Relaxed structures: ZnO2

In ZnO2, one Zn atom in 8 was replaced by Ti, W or Re. All runs used one cell of 24 atoms, in which the atoms and the lattice relaxed.

ZnO2 (Pa-3), relaxed in PBEsol:
{"group": "Pa-3", "cell": {"a": 4.869}, "sites": [["O", "8c", 0.0875, 0.5875, 0.9125], ["Zn", "4a", 0, 0, 0]]}

Ti substituting for Zn in ZnO2 (Pa-3), 1 in 8, relaxed in PBEsol:
24
Lattice="4.8165 0.0395 4.8717 -0.1135 4.9507 5.025 -4.9524 0.1309 5.008" pbc="T T T"
O -0.489 0.501 2.911
O 1.964 0.503 4.464
O -2.992 0.477 4.573
O 0.278 3.042 4.621
Zn 2.341 2.483 4.934
O -0.555 2.133 5.423
O 1.874 2.12 6.997
O 0.215 4.62 7.024
O -2.923 2.085 7.069
Zn -0.148 2.501 7.433
O -2.133 2.99 7.925
O 2.721 2.963 7.874
O -0.706 0.703 8.211
O 0.28 2.891 9.437
Ti -0.144 0.274 9.778
Zn 2.249 2.643 9.959
Zn -0.159 5.001 9.99
O 2.795 4.657 10.273
O -0.566 2.141 10.369
O -2.226 4.609 10.435
O 0.475 4.387 11.66
Zn 2.13 5.022 12.342
Zn -0.165 2.753 12.378
Zn -2.605 5.08 12.479

W substituting for Zn in ZnO2 (Pa-3), 1 in 8, relaxed in PBEsol:
24
Lattice="4.7591 0.074 4.8055 -0.0221 5.0808 4.9022 -4.9912 -0.1133 5.0375" pbc="T T T"
O -0.623 0.381 2.916
O 1.939 0.524 4.409
O 0.494 3.373 4.368
O -3.038 0.363 4.623
Zn 2.349 2.557 4.874
Zn -0.148 0.173 5.003
Zn -2.534 2.527 5.148
O -0.859 1.833 5.642
O 1.921 2.197 6.856
O 0.187 4.736 6.874
O -3.092 1.951 7.218
Zn -0.197 2.304 7.342
Zn -2.593 -0.032 7.451
O 2.772 3.091 7.693
O -2.185 2.838 7.971
O -0.785 0.448 8.227
O 0.334 2.732 9.284
W -4.958 4.907 9.897
O 2.859 4.833 10.101
O -0.464 1.967 10.253
O -2.296 4.525 10.38
O 0.588 4.39 11.414
Zn -0.218 2.831 12.203
Zn 2.167 5.048 12.191

Re substituting for Zn in ZnO2 (Pa-3), 1 in 8, spin-polarized, relaxed in PBEsol:
{"group": "R-3", "cell": {"a": 7.063, "c": 16.512}, "sites": [["O", "6c", 0, 0, 0.2089], ["O", "6c", 0, 0, 0.2938], ["O", "18f", 0.0026, 0.2229, 0.9371], ["O", "18f", 0.0186, 0.2565, 0.4371], ["Re", "3a", 0, 0, 0], ["Zn", "3b", 0, 0, 0.5], ["Zn", "9d", 0, 0.5, 0.5], ["Zn", "9e", 0, 0.5, 0]]}
